Relaxed structures: Rh2Ni3

Films of Rh2Ni3 with (001) faces were cut to different thicknesses. Each has the bulk's composition, and bare surfaces. Indices refer to the conventional cell of the ordered crystal (Immm). On the cubic axes of the simpler crystal in which Ni and Rh aren't told apart, (001) is of the type {110}. The in-plane lattice was held at the bulk's, and all atoms relaxed.

Rh2Ni3 (Immm), spin-polarized, relaxed in r2SCAN+rVV10:
{"group": "Immm", "cell": {"a": 2.597, "b": 3.591, "c": 12.83}, "sites": [["Ni", "2a", 0, 0, 0], ["Ni", "4i", 0, 0, 0.2006], ["Rh", "4i", 0, 0, 0.3969]]}

The (001) surface of Rh2Ni3 (Immm), 6.4 Å film, spin-polarized, relaxed in r2SCAN:
5
Lattice="3.6055 0 0 0 2.6063 0 0 0 18.1767" pbc="T T F"
Ni 1.803 1.303 6.621
Rh 0 0 7.729
Ni 1.803 1.303 9.088
Rh 0 0 10.448
Ni 1.803 1.303 11.556

The (001) surface of Rh2Ni3 (Immm), 6.4 Å film, spin-polarized, relaxed in PBEsol:
5
Lattice="3.5238 0 0 0 2.5938 0 0 0 18.1767" pbc="T T F"
Ni 1.762 1.297 6.635
Rh 0 0 7.736
Ni 1.762 1.297 9.088
Rh 0 0 10.441
Ni 1.762 1.297 11.542

The (001) surface of Rh2Ni3 (Immm), 6.4 Å film, spin-polarized, relaxed in r2SCAN+rVV10:
5
Lattice="3.591 0 0 0 2.5974 0 0 0 18.1767" pbc="T T F"
Ni 1.795 1.299 6.62
Rh 0 0 7.733
Ni 1.795 1.299 9.088
Rh 0 0 10.443
Ni 1.795 1.299 11.557

The (001) surface of Rh2Ni3 (Immm), 12.8 Å film, spin-polarized, relaxed in r2SCAN:
10
Lattice="3.6055 0 0 0 2.6063 0 0 0 24.5932" pbc="T T F"
Ni 1.803 1.303 6.593
Rh 0 0 7.714
Ni 1.803 1.303 9.127
Rh 0 0 10.407
Ni 1.803 1.303 11.666
Ni 0 0 12.927
Rh 1.803 1.303 14.186
Ni 0 0 15.466
Rh 1.803 1.303 16.88
Ni 0 0 18

The (001) surface of Rh2Ni3 (Immm), 12.8 Å film, spin-polarized, relaxed in PBEsol:
10
Lattice="3.5238 0 0 0 2.5938 0 0 0 24.5932" pbc="T T F"
Ni 1.762 1.297 6.626
Rh 0 0 7.734
Ni 1.762 1.297 9.11
Rh 0 0 10.398
Ni 1.762 1.297 11.675
Ni 0 0 12.918
Rh 1.762 1.297 14.195
Ni 0 0 15.483
Rh 1.762 1.297 16.859
Ni 0 0 17.967

The (001) surface of Rh2Ni3 (Immm), 12.8 Å film, spin-polarized, relaxed in r2SCAN+rVV10:
10
Lattice="3.591 0 0 0 2.5974 0 0 0 24.5932" pbc="T T F"
Ni 1.795 1.299 6.601
Rh 0 0 7.727
Ni 1.795 1.299 9.134
Rh 0 0 10.412
Ni 1.795 1.299 11.669
Ni 0 0 12.924
Rh 1.795 1.299 14.181
Ni 0 0 15.46
Rh 1.795 1.299 16.866
Ni 0 0 17.992

The (001) surface of Rh2Ni3 (Immm), 19.2 Å film, spin-polarized, relaxed in r2SCAN:
15
Lattice="3.6055 0 0 0 2.6063 0 0 0 31.0096" pbc="T T F"
Ni 1.803 1.303 6.581
Rh 0 0 7.703
Ni 1.803 1.303 9.111
Rh 0 0 10.397
Ni 1.803 1.303 11.648
Ni 0 0 12.919
Rh 1.803 1.303 14.176
Ni 0 0 15.505
Rh 1.803 1.303 16.834
Ni 0 0 18.09
Ni 1.803 1.303 19.362
Rh 0 0 20.612
Ni 1.803 1.303 21.898
Rh 0 0 23.307
Ni 1.803 1.303 24.428

The (001) surface of Rh2Ni3 (Immm), 19.2 Å film, spin-polarized, relaxed in PBEsol:
15
Lattice="3.5238 0 0 0 2.5938 0 0 0 31.0096" pbc="T T F"
Ni 1.762 1.297 6.619
Rh 0 0 7.728
Ni 1.762 1.297 9.1
Rh 0 0 10.391
Ni 1.762 1.297 11.665
Ni 0 0 12.908
Rh 1.762 1.297 14.195
Ni 0 0 15.505
Rh 1.762 1.297 16.815
Ni 0 0 18.102
Ni 1.762 1.297 19.345
Rh 0 0 20.619
Ni 1.762 1.297 21.91
Rh 0 0 23.282
Ni 1.762 1.297 24.391

The (001) surface of Rh2Ni3 (Immm), 19.2 Å film, spin-polarized, relaxed in r2SCAN+rVV10:
15
Lattice="3.591 0 0 0 2.5974 0 0 0 31.0096" pbc="T T F"
Ni 1.795 1.299 6.599
Rh 0 0 7.726
Ni 1.795 1.299 9.128
Rh 0 0 10.412
Ni 1.795 1.299 11.661
Ni 0 0 12.926
Rh 1.795 1.299 14.18
Ni 0 0 15.505
Rh 1.795 1.299 16.829
Ni 0 0 18.084
Ni 1.795 1.299 19.349
Rh 0 0 20.598
Ni 1.795 1.299 21.882
Rh 0 0 23.283
Ni 1.795 1.299 24.41
